Relaxed structures: Sn4STe3

In Sn4STe3, every Sn atom was replaced by Cd or Pb. Each began in the structure of Sn4STe3, and the atoms and the lattice relaxed within its symmetry.

Sn4STe3 (Pm), relaxed in PBE (CP2K):
{"group": "Pm", "cell": {"a": 7.687, "b": 4.445, "c": 7.996, "beta": 109.19}, "sites": [["S", "1b", 0.2365, 0.5, 0.1977], ["Sn", "1a", 0.0296, 0, 0.0211], ["Sn", "1a", 0.4976, 0, 0.4927], ["Sn", "1b", 0.4761, 0.5, 0.0102], ["Sn", "1b", 0.9934, 0.5, 0.4949], ["Te", "1a", 0.2426, 0, 0.7214], ["Te", "1a", 0.7426, 0, 0.2206], ["Te", "1b", 0.7397, 0.5, 0.7154]]}

Cd4STe3 (Pm), unstable to distortion according to a learned potential, relaxed in PBE (CP2K):
{"group": "Pm", "cell": {"a": 7.376, "b": 4.305, "c": 8.085, "beta": 94.94}, "sites": [["Cd", "1a", 0.4157, 0, 0.314], ["Cd", "1a", 0.9639, 0, 0.0753], ["Cd", "1b", 0.4252, 0.5, 0.8648], ["Cd", "1b", 0.9665, 0.5, 0.5716], ["S", "1b", 0.2875, 0.5, 0.1473], ["Te", "1a", 0.2816, 0, 0.6439], ["Te", "1a", 0.8034, 0, 0.3763], ["Te", "1b", 0.8142, 0.5, 0.8809]]}

Pb4STe3 (Pm), relaxed in PBE (CP2K):
{"group": "Pm", "cell": {"a": 7.923, "b": 4.557, "c": 8.023, "beta": 109.39}, "sites": [["Pb", "1a", 0.0288, 0, 0.0179], ["Pb", "1a", 0.496, 0, 0.4859], ["Pb", "1b", 0.4728, 0.5, 0.0032], ["Pb", "1b", 0.9906, 0.5, 0.486], ["S", "1b", 0.2407, 0.5, 0.2125], ["Te", "1a", 0.2434, 0, 0.7239], ["Te", "1a", 0.7432, 0, 0.2221], ["Te", "1b", 0.7425, 0.5, 0.7225]]}

Cd4STe3 (Pm), held on the lattice of Sn4STe3, relaxed in PBEsol (VASP):
{"group": "Pm", "cell": {"a": 7.55, "b": 4.354, "c": 7.628, "beta": 109.58}, "sites": [["Cd", "1a", 0.0285, 0, 0.9393], ["Cd", "1a", 0.5603, 0, 0.5765], ["Cd", "1b", 0.0615, 0.5, 0.4044], ["Cd", "1b", 0.5036, 0.5, 0.0775], ["S", "1b", 0.1818, 0.5, 0.1221], ["Te", "1a", 0.2072, 0, 0.6458], ["Te", "1a", 0.7078, 0, 0.2884], ["Te", "1b", 0.7074, 0.5, 0.82]]}

Cd4STe3 (Pm), held on the lattice of Sn4STe3, relaxed in PBE (CP2K):
{"group": "Pm", "cell": {"a": 7.686, "b": 4.443, "c": 7.986, "beta": 109.14}, "sites": [["Cd", "1a", 0.0187, 0, 0.9274], ["Cd", "1a", 0.5592, 0, 0.5921], ["Cd", "1b", 0.1005, 0.5, 0.3928], ["Cd", "1b", 0.5169, 0.5, 0.1018], ["S", "1b", 0.1767, 0.5, 0.1006], ["Te", "1a", 0.1946, 0, 0.6246], ["Te", "1a", 0.6919, 0, 0.3043], ["Te", "1b", 0.6994, 0.5, 0.8304]]}
